Ga4P2BiSb (P-4m2)

This crystal was built from B4P2AsSb (P-4m2; itself made from BP by substitution) by replacing As by Bi, then replacing B by Ga.

Method
Our DFT code relaxed the cell in r2SCAN, with our DFT code's soft PAW datasets, plane waves to 500 eV, Gaussian smearing of 0.02 eV. A copy was also relaxed with the hybrid HSE06 (our DFT code) and PBEsol (our DFT code).

Computing times, on virtual CPUs of a shared AMD EPYC server
Method | k-points | One run
r2SCAN (our DFT code) | 7×7×2 | 46 s on 1 CPU
r2SCAN (VASP) | 7×7×2 | not given
PBEsol (our DFT code) | 7×7×2 | 22 s on 1 CPU
r2SCAN+rVV10 (VASP) | 7×7×2 | not given
MS0 (VASP) | 7×7×2 | not given
HSE06 (our DFT code) | 5×5×2 | 43 s on 2 CPUs
HISS (our DFT code) | 5×5×2 | 53 s on 2 CPUs
One run is the wall time to compute the 8-atom cell from scratch, at fixed geometry with those k-points, plus any analysis of its bands, orbitals and charges, which differs between methods. Semilocal runs correct the energies, forces and stresses of HSE06 (our DFT code) and HISS (our DFT code) for a coarse k-mesh, and a single run's time leaves them out.

Spin-orbit coupling is left out of the properties listed below, though the crystal holds Bi and Sb. The formation energy's elemental references include orthorhombic P. The HSE06 k-mesh is coarse, which can put its gap about 0.1 eV off.

Structure
The crystal is tetragonal, P-4m2 (No. 115), with a = 4.119 Å, c = 11.754 Å. Its sites are Ga 2g (0, 1/2, 0.1440), 2g (1/2, 0, 0.3643); P 2f (1/2, 1/2, 0.2540); Bi 1a (0, 0, 0); Sb 1d (0, 0, 1/2).

Stability
At 0 K, r2SCAN finds no imaginary vibration at the zone centre.

Properties
Property | Method and value
Band gap (eV) | r2SCAN gives 0.02, HSE06 gives 0.34, PBEsol gives 0.00
Formation energy (eV/atom) | r2SCAN gives −0.223, HSE06 gives −0.233, PBEsol gives −0.127
Volume per atom (Å³) | r2SCAN gives 24.93, HSE06 gives 25.01, PBEsol gives 24.71
Bulk modulus (GPa) | PBEsol gives 61
Harmonic-mean electron mass (m_e) | HSE06 gives 0.037
Harmonic-mean hole mass (m_e) | HSE06 gives 0.08

The r2SCAN gap is so narrow that the bands may be crossed or inverted. The hybrid HISS in our DFT code disagrees on the band gap, giving 0.73 eV.